Relaxed structures: Pt3PdGe2Si2

Biaxial strain was applied to Pt3PdGe2Si2 in the (001) plane. Positive strain is tensile. Indices refer to the conventional cell of the ordered crystal (Pm). The atoms and the rest of the lattice relaxed, so that the only stress is the imposed one.

Pt3PdGe2Si2 (Pm), +1% biaxial strain in the (001) plane, relaxed in PBEsol (Quantum ESPRESSO):
{"group": "Pm", "cell": {"a": 5.756, "b": 3.631, "c": 5.958, "beta": 90.06}, "sites": [["Ge", "1a", 0.6868, 0, 0.9137], ["Ge", "1b", 0.8127, 0.5, 0.4145], ["Pd", "1a", 0.01, 0, 0.1931], ["Pt", "1a", 0.4867, 0, 0.3048], ["Pt", "1b", 0.0118, 0.5, 0.8115], ["Pt", "1b", 0.4873, 0.5, 0.6899], ["Si", "1a", 0.1831, 0, 0.5881], ["Si", "1b", 0.3216, 0.5, 0.0844]]}

Pt3PdGe2Si2 (Pm), +2% biaxial strain in the (001) plane, relaxed in PBEsol (Quantum ESPRESSO):
{"group": "Pm", "cell": {"a": 5.813, "b": 3.667, "c": 5.896, "beta": 90.06}, "sites": [["Ge", "1a", 0.6881, 0, 0.9115], ["Ge", "1b", 0.8108, 0.5, 0.4123], ["Pd", "1a", 0.0098, 0, 0.1941], ["Pt", "1a", 0.485, 0, 0.3045], ["Pt", "1b", 0.0135, 0.5, 0.8115], ["Pt", "1b", 0.4872, 0.5, 0.69], ["Si", "1a", 0.1833, 0, 0.5902], ["Si", "1b", 0.3223, 0.5, 0.0858]]}

Pt3PdGe2Si2 (Pm), +3% biaxial strain in the (001) plane, relaxed in PBEsol (Quantum ESPRESSO):
{"group": "Pm", "cell": {"a": 5.837, "b": 3.703, "c": 5.87, "beta": 90.07}, "sites": [["Ge", "1a", 0.9095, 0, 0.6888], ["Ge", "1b", 0.4103, 0.5, 0.8093], ["Pd", "1a", 0.1948, 0, 0.0093], ["Pt", "1a", 0.3043, 0, 0.4831], ["Pt", "1b", 0.6901, 0.5, 0.4874], ["Pt", "1b", 0.8115, 0.5, 0.0156], ["Si", "1a", 0.5923, 0, 0.1834], ["Si", "1b", 0.0871, 0.5, 0.3231]]}

Pt3PdGe2Si2 (Pm), +3% biaxial strain in the (001) plane, other dimensions held, relaxed in PBEsol (Quantum ESPRESSO):
{"group": "Pm", "cell": {"a": 5.87, "b": 3.703, "c": 6.022, "beta": 90.07}, "sites": [["Ge", "1a", 0.6899, 0, 0.912], ["Ge", "1b", 0.8085, 0.5, 0.4143], ["Pd", "1a", 0.0052, 0, 0.1954], ["Pt", "1a", 0.4799, 0, 0.3026], ["Pt", "1b", 0.0188, 0.5, 0.8098], ["Pt", "1b", 0.4905, 0.5, 0.6915], ["Si", "1a", 0.1864, 0, 0.5898], ["Si", "1b", 0.3208, 0.5, 0.0847]]}
